Relaxed structures: Fe2AlSi

One point defect at a time was put into Fe2AlSi: Al vacancy (8-fold site); Si vacancy (site 2 of 2); Fe vacancy. The perfect cell has 32 atoms. Its lattice was held, and the atoms relaxed.

Fe2AlSi (Pm-3m), relaxed in r2SCAN:
{"group": "Pm-3m", "cell": {"a": 5.56}, "sites": [["Al", "1a", 0, 0, 0], ["Al", "3d", 0, 0, 0.5], ["Fe", "8g", 0.2579, 0.2579, 0.2579], ["Si", "1b", 0.5, 0.5, 0.5], ["Si", "3c", 0, 0.5, 0.5]]}

Fe2AlSi (Pm-3m), relaxed in PBEsol:
{"group": "Pm-3m", "cell": {"a": 5.56}, "sites": [["Al", "1a", 0, 0, 0], ["Al", "3d", 0, 0, 0.5], ["Fe", "8g", 0.258, 0.258, 0.258], ["Si", "1b", 0.5, 0.5, 0.5], ["Si", "3c", 0, 0.5, 0.5]]}

A neutral Al vacancy (8-fold site) in Fe2AlSi (Pm-3m), 32-atom cell, spin-polarized, relaxed in r2SCAN:
{"group": "I4/mmm", "cell": {"a": 7.863, "c": 11.12}, "sites": [["Al", "2b", 0, 0, 0.5], ["Al", "4e", 0, 0, 0.2537], ["Al", "8f", 0.25, 0.25, 0.25], ["Fe", "16n", 0, 0.2461, 0.1156], ["Fe", "16n", 0, 0.2609, 0.3777], ["Si", "4c", 0, 0.5, 0], ["Si", "4d", 0, 0.5, 0.25], ["Si", "8h", 0.245, 0.245, 0.5]]}

A neutral Al vacancy (8-fold site) in Fe2AlSi (Pm-3m), 32-atom cell, spin-polarized, relaxed in PBEsol:
{"group": "I4/mmm", "cell": {"a": 7.864, "c": 11.121}, "sites": [["Al", "2b", 0, 0, 0.5], ["Al", "4e", 0, 0, 0.2496], ["Al", "8f", 0.25, 0.25, 0.25], ["Fe", "16n", 0, 0.2515, 0.1158], ["Fe", "16n", 0, 0.2595, 0.3782], ["Si", "4c", 0, 0.5, 0], ["Si", "4d", 0, 0.5, 0.25], ["Si", "8h", 0.2478, 0.2478, 0.5]]}

A neutral Si vacancy (site 2 of 2) in Fe2AlSi (Pm-3m), 32-atom cell, spin-polarized, relaxed in r2SCAN:
{"group": "I4/mmm", "cell": {"a": 7.863, "c": 11.12}, "sites": [["Al", "4c", 0, 0.5, 0], ["Al", "4d", 0, 0.5, 0.25], ["Al", "8h", 0.2455, 0.2455, 0.5], ["Fe", "16n", 0, 0.2348, 0.1247], ["Fe", "16n", 0, 0.2444, 0.3695], ["Si", "2b", 0, 0, 0.5], ["Si", "4e", 0, 0, 0.2544], ["Si", "8f", 0.25, 0.25, 0.25]]}

A neutral Si vacancy (site 2 of 2) in Fe2AlSi (Pm-3m), 32-atom cell, spin-polarized, relaxed in PBEsol:
{"group": "I4/mmm", "cell": {"a": 7.864, "c": 11.121}, "sites": [["Al", "4c", 0, 0.5, 0], ["Al", "4d", 0, 0.5, 0.25], ["Al", "8h", 0.2497, 0.2497, 0.5], ["Fe", "16n", 0, 0.2356, 0.1282], ["Fe", "16n", 0, 0.2433, 0.3706], ["Si", "2b", 0, 0, 0.5], ["Si", "4e", 0, 0, 0.2525], ["Si", "8f", 0.25, 0.25, 0.25]]}

A neutral Fe vacancy in Fe2AlSi (Pm-3m), 32-atom cell, spin-polarized, relaxed in r2SCAN:
{"group": "R3m", "cell": {"a": 7.863, "c": 19.26}, "sites": [["Al", "3a", 0, 0, 0.0001], ["Al", "3a", 0, 0, 0.4988], ["Al", "9b", 0.0079, 0.5039, 0.7502], ["Al", "9b", 0.1689, 0.3379, 0.5809], ["Fe", "3a", 0, 0, 0.3732], ["Fe", "3a", 0, 0, 0.6342], ["Fe", "3a", 0, 0, 0.8734], ["Fe", "9b", 0.0133, 0.5066, 0.8757], ["Fe", "9b", 0.0271, 0.5135, 0.3718], ["Fe", "9b", 0.1707, 0.3414, 0.9573], ["Fe", "9b", 0.1711, 0.3423, 0.4563], ["Si", "3a", 0, 0, 0.2522], ["Si", "3a", 0, 0, 0.7587], ["Si", "9b", 0.0065, 0.5033, 0.5008], ["Si", "9b", 0.0188, 0.5094, 0.0003]]}

A neutral Fe vacancy in Fe2AlSi (Pm-3m), 32-atom cell, spin-polarized, relaxed in PBEsol:
{"group": "R3m", "cell": {"a": 7.864, "c": 19.262}, "sites": [["Al", "3a", 0, 0, 0.0004], ["Al", "3a", 0, 0, 0.4991], ["Al", "9b", 0.0102, 0.5051, 0.751], ["Al", "9b", 0.1678, 0.3356, 0.5823], ["Fe", "3a", 0, 0, 0.372], ["Fe", "3a", 0, 0, 0.6301], ["Fe", "3a", 0, 0, 0.8718], ["Fe", "9b", 0.0102, 0.5051, 0.8768], ["Fe", "9b", 0.02, 0.51, 0.3742], ["Fe", "9b", 0.1712, 0.3425, 0.4565], ["Fe", "9b", 0.1714, 0.3428, 0.9571], ["Si", "3a", 0, 0, 0.2488], ["Si", "3a", 0, 0, 0.7535], ["Si", "9b", 0.0018, 0.5009, 0.5003], ["Si", "9b", 0.0089, 0.5045, 0.0003]]}
